Relaxed structures: GeC

Biaxial strain was applied to GeC in the (0001) plane. Positive strain is tensile. The atoms and the rest of the lattice relaxed, so that the only stress is the imposed one.

GeC (P3m1), unstable to distortion according to a learned potential, relaxed in r2SCAN+rVV10 (VASP):
{"group": "P3m1", "cell": {"a": 2.88, "c": 10.601}, "sites": [["C", "1a", 0, 0, 0.7285], ["C", "1b", "1/3", "2/3", 0.773], ["C", "1c", "2/3", "1/3", 0.4632], ["Ge", "1a", 0, 0, 0.54], ["Ge", "1b", "1/3", "2/3", 0.9684], ["Ge", "1c", "2/3", "1/3", 0.2769]]}

GeC (P3m1), unstable to distortion according to a learned potential, relaxed in rev-vdW-DF2 (VASP):
{"group": "P3m1", "cell": {"a": 2.89, "c": 10.648}, "sites": [["C", "1a", 0, 0, 0.7296], ["C", "1b", "1/3", "2/3", 0.7731], ["C", "1c", "2/3", "1/3", 0.4622], ["Ge", "1a", 0, 0, 0.5406], ["Ge", "1b", "1/3", "2/3", 0.9698], ["Ge", "1c", "2/3", "1/3", 0.2747]]}

GeC (P3m1), -1% biaxial strain in the (0001) plane, relaxed in r2SCAN+rVV10 (VASP):
{"group": "P3m1", "cell": {"a": 2.851, "c": 10.625}, "sites": [["C", "1a", 0, 0, 0.7291], ["C", "1b", "1/3", "2/3", 0.7732], ["C", "1c", "2/3", "1/3", 0.4619], ["Ge", "1a", 0, 0, 0.5408], ["Ge", "1b", "1/3", "2/3", 0.9689], ["Ge", "1c", "2/3", "1/3", 0.276]]}

GeC (P3m1), -1% biaxial strain in the (0001) plane, relaxed in rev-vdW-DF2 (VASP):
{"group": "P3m1", "cell": {"a": 2.861, "c": 10.671}, "sites": [["C", "1a", 0, 0, 0.7304], ["C", "1b", "1/3", "2/3", 0.7734], ["C", "1c", "2/3", "1/3", 0.4608], ["Ge", "1a", 0, 0, 0.5414], ["Ge", "1b", "1/3", "2/3", 0.9704], ["Ge", "1c", "2/3", "1/3", 0.2736]]}

GeC (P3m1), -2% biaxial strain in the (0001) plane, relaxed in r2SCAN+rVV10 (VASP):
{"group": "P3m1", "cell": {"a": 2.823, "c": 10.636}, "sites": [["C", "1a", 0, 0, 0.73], ["C", "1b", "1/3", "2/3", 0.7736], ["C", "1c", "2/3", "1/3", 0.4604], ["Ge", "1a", 0, 0, 0.5416], ["Ge", "1b", "1/3", "2/3", 0.9699], ["Ge", "1c", "2/3", "1/3", 0.2745]]}

GeC (P3m1), -2% biaxial strain in the (0001) plane, relaxed in rev-vdW-DF2 (VASP):
{"group": "P3m1", "cell": {"a": 2.832, "c": 10.679}, "sites": [["C", "1a", 0, 0, 0.7313], ["C", "1b", "1/3", "2/3", 0.7739], ["C", "1c", "2/3", "1/3", 0.4592], ["Ge", "1a", 0, 0, 0.5421], ["Ge", "1b", "1/3", "2/3", 0.9715], ["Ge", "1c", "2/3", "1/3", 0.272]]}

GeC (P3m1), -3% biaxial strain in the (0001) plane, relaxed in r2SCAN+rVV10 (VASP):
{"group": "P3m1", "cell": {"a": 2.794, "c": 10.639}, "sites": [["C", "1a", 0, 0, 0.731], ["C", "1b", "1/3", "2/3", 0.7743], ["C", "1c", "2/3", "1/3", 0.4587], ["Ge", "1a", 0, 0, 0.5423], ["Ge", "1b", "1/3", "2/3", 0.9712], ["Ge", "1c", "2/3", "1/3", 0.2726]]}

GeC (P3m1), -3% biaxial strain in the (0001) plane, relaxed in rev-vdW-DF2 (VASP):
{"group": "P3m1", "cell": {"a": 2.803, "c": 10.686}, "sites": [["C", "1a", 0, 0, 0.7323], ["C", "1b", "1/3", "2/3", 0.7744], ["C", "1c", "2/3", "1/3", 0.4575], ["Ge", "1a", 0, 0, 0.5427], ["Ge", "1b", "1/3", "2/3", 0.9726], ["Ge", "1c", "2/3", "1/3", 0.2705]]}

GeC (P3m1), -3% biaxial strain in the (0001) plane, other dimensions held, relaxed in r2SCAN+rVV10 (VASP):
{"group": "P3m1", "cell": {"a": 2.794, "c": 10.607}, "sites": [["C", "1a", 0, 0, 0.7313], ["C", "1b", "1/3", "2/3", 0.7746], ["C", "1c", "2/3", "1/3", 0.4584], ["Ge", "1a", 0, 0, 0.5421], ["Ge", "1b", "1/3", "2/3", 0.9719], ["Ge", "1c", "2/3", "1/3", 0.2717]]}

GeC (P3m1), -3% biaxial strain in the (0001) plane, other dimensions held, relaxed in rev-vdW-DF2 (VASP):
{"group": "P3m1", "cell": {"a": 2.803, "c": 10.648}, "sites": [["C", "1a", 0, 0, 0.7326], ["C", "1b", "1/3", "2/3", 0.7748], ["C", "1c", "2/3", "1/3", 0.4571], ["Ge", "1a", 0, 0, 0.5425], ["Ge", "1b", "1/3", "2/3", 0.9736], ["Ge", "1c", "2/3", "1/3", 0.2694]]}
